Relaxed structures: In2Ga4Te3S3

The amount of Sb in a sheet of In2Ga4Te3S3 was varied, by putting it in place of one Te atom (next to 1 Ga and 2 In) in cells of 36 and 24 atoms. In each cell the atoms and the in-plane lattice relaxed.

Sb substituting for Te (next to 1 Ga and 2 In) in a sheet of In2Ga4Te3S3, 11.1% Sb, relaxed in r2SCAN:
36
Lattice="-12.2923 3.7503 0 1.9761 -11.4146 0 0 0 18.6009" pbc="T T F"
Te -4.961 -8.7 6.535
Te -5.621 -4.888 6.535
Te -6.24 -1.08 6.541
Sb -1.128 -6.074 7.572
Te -0.62 -9.838 7.72
Te -1.915 -2.357 7.72
Te -8.876 -7.415 7.881
Te -9.507 -3.584 7.892
Te -10.158 0.18 7.892
Ga -6.273 -6.964 8.012
Ga -6.898 -3.15 8.031
Ga -7.556 0.648 8.031
In -2.883 -8.18 8.4
In -3.489 -4.68 8.4
In -4.156 -0.719 8.416
Ga -9.478 -5.548 9.691
Ga -10.791 2.039 9.691
Ga -10.146 -1.757 9.768
Ga -0.231 -5.918 10.128
Ga 0.469 -9.688 10.24
Ga -0.839 -2.132 10.24
In -6.093 -6.933 10.608
In -6.747 -3.125 10.62
In -7.405 0.675 10.62
Ga -2.867 -8.331 11.012
Ga -3.525 -4.532 11.012
Ga -4.178 -0.723 11.027
S -0.616 -7.937 11.432
S -7.883 -5.283 11.37
S -1.273 -4.147 11.432
S -8.51 -1.473 11.411
S -1.923 -0.333 11.414
S -9.2 2.325 11.37
S -4.079 -6.585 12.113
S -4.719 -2.773 12.107
S -5.377 1.025 12.107

Sb substituting for Te (next to 1 Ga and 2 In) in a sheet of In2Ga4Te3S3, 11.1% Sb, relaxed in PBEsol:
36
Lattice="-12.1602 3.7089 0 1.9545 -11.2897 0 0 0 18.6009" pbc="T T F"
Te -4.894 -8.605 6.514
Te -5.547 -4.831 6.514
Te -6.156 -1.066 6.518
Sb -1.078 -6.001 7.582
Te -0.599 -9.716 7.735
Te -1.876 -2.34 7.735
Te -8.81 -7.339 7.863
Te -9.438 -3.544 7.875
Te -10.08 0.165 7.875
Ga -6.214 -6.89 7.994
Ga -6.833 -3.115 8.015
Ga -7.483 0.636 8.015
In -2.87 -8.076 8.414
In -3.464 -4.649 8.414
In -4.121 -0.713 8.427
Ga -9.37 -5.485 9.686
Ga -10.669 2.015 9.686
Ga -10.034 -1.737 9.777
Ga -0.24 -5.856 10.141
Ga 0.457 -9.582 10.242
Ga -0.836 -2.112 10.242
In -6.008 -6.854 10.579
In -6.654 -3.087 10.593
In -7.305 0.67 10.593
Ga -2.846 -8.24 11.019
Ga -3.496 -4.486 11.019
Ga -4.141 -0.717 11.031
S -7.79 -5.224 11.365
S -8.406 -1.455 11.414
S -1.896 -0.328 11.434
S -9.092 2.301 11.365
S -0.606 -7.845 11.457
S -1.253 -4.105 11.457
S -4.048 -6.515 12.138
S -4.678 -2.745 12.129
S -5.328 1.013 12.129

Sb substituting for Te (next to 1 Ga and 2 In) in a sheet of In2Ga4Te3S3, 11.1% Sb, relaxed in r2SCAN+D3(BJ):
36
Lattice="-12.2254 3.7341 0 1.9668 -11.3606 0 0 0 18.6009" pbc="T T F"
Te -4.926 -8.658 6.529
Te -5.583 -4.863 6.529
Te -6.198 -1.073 6.535
Sb -1.114 -6.043 7.575
Te -0.609 -9.791 7.725
Te -1.898 -2.344 7.725
Te -8.835 -7.38 7.873
Te -9.462 -3.567 7.884
Te -10.111 0.178 7.884
Ga -6.238 -6.93 8.006
Ga -6.86 -3.134 8.026
Ga -7.514 0.646 8.026
In -2.869 -8.14 8.409
In -3.472 -4.659 8.409
In -4.137 -0.716 8.426
Ga -9.425 -5.52 9.686
Ga -10.732 2.03 9.686
Ga -10.09 -1.747 9.765
Ga -0.231 -5.891 10.13
Ga 0.468 -9.643 10.242
Ga -0.834 -2.122 10.242
In -6.055 -6.899 10.598
In -6.706 -3.109 10.611
In -7.361 0.673 10.611
Ga -2.854 -8.292 11.017
Ga -3.508 -4.511 11.017
Ga -4.158 -0.72 11.033
S -0.608 -7.897 11.438
S -7.841 -5.257 11.368
S -1.261 -4.128 11.438
S -8.465 -1.466 11.41
S -1.908 -0.33 11.421
S -9.152 2.315 11.368
S -4.061 -6.554 12.121
S -4.697 -2.76 12.116
S -5.352 1.021 12.116

Sb substituting for Te (next to 1 Ga and 2 In) in a sheet of In2Ga4Te3S3, 16.7% Sb, spin-polarized, relaxed in r2SCAN:
24
Lattice="11.5775 0.0445 0 -1.3178 7.6296 0 0 0 18.6009" pbc="T T F"
Te 4.678 2.777 6.512
Te 4.02 6.585 6.517
Sb 9.111 1.589 7.619
Te 8.319 5.37 7.759
Te 1.426 0.263 7.896
Te 0.782 4.047 7.894
Ga 4.031 0.699 7.989
Ga 3.392 4.513 8
In 6.782 3.03 8.407
In 6.095 7.074 8.399
Ga 0.168 5.919 9.69
Ga 0.819 2.109 9.77
Ga 10.029 1.741 10.155
Ga 9.413 5.561 10.269
In 4.226 0.731 10.59
In 3.562 4.546 10.594
Ga 6.763 3.139 11.037
Ga 6.109 6.952 11.028
S 2.475 2.392 11.389
S 1.779 6.204 11.351
S 8.349 7.343 11.45
S 9.004 3.527 11.452
S 6.225 1.077 12.117
S 5.561 4.899 12.111

Sb substituting for Te (next to 1 Ga and 2 In) in a sheet of In2Ga4Te3S3, 16.7% Sb, spin-polarized, relaxed in PBEsol:
24
Lattice="11.435 0.0409 0 -1.3036 7.5486 0 0 0 18.6009" pbc="T T F"
Te 4.64 2.748 6.487
Te 3.983 6.517 6.493
Sb 9.048 1.581 7.625
Te 8.224 5.311 7.78
Te 1.363 0.26 7.878
Te 0.735 3.989 7.874
Ga 3.967 0.69 7.964
Ga 3.342 4.461 7.977
In 6.688 2.972 8.426
In 6.003 7.017 8.415
Ga 0.168 5.855 9.68
Ga 0.813 2.088 9.779
Ga 9.893 1.72 10.171
Ga 9.286 5.497 10.275
In 4.199 0.727 10.555
In 3.542 4.502 10.559
Ga 6.667 3.099 11.049
Ga 6.022 6.877 11.037
S 1.766 6.139 11.338
S 2.463 2.37 11.388
S 8.899 3.485 11.482
S 8.251 7.267 11.478
S 6.134 1.059 12.147
S 5.481 4.845 12.136

Sb substituting for Te (next to 1 Ga and 2 In) in a sheet of In2Ga4Te3S3, 16.7% Sb, spin-polarized, relaxed in r2SCAN+D3(BJ):
24
Lattice="11.5095 0.0422 0 -1.3114 7.5933 0 0 0 18.6009" pbc="T T F"
Te 4.658 2.764 6.505
Te 4.002 6.554 6.51
Sb 9.065 1.582 7.621
Te 8.273 5.343 7.764
Te 1.407 0.261 7.887
Te 0.768 4.025 7.886
Ga 4.007 0.695 7.981
Ga 3.373 4.491 7.994
In 6.737 3.011 8.419
In 6.053 7.04 8.41
Ga 0.167 5.891 9.684
Ga 0.814 2.099 9.766
Ga 9.968 1.731 10.157
Ga 9.356 5.533 10.271
In 4.206 0.728 10.579
In 3.546 4.525 10.583
Ga 6.718 3.122 11.045
Ga 6.068 6.917 11.035
S 1.767 6.174 11.347
S 2.46 2.38 11.387
S 8.955 3.508 11.459
S 8.303 7.308 11.456
S 6.183 1.069 12.127
S 5.523 4.874 12.122
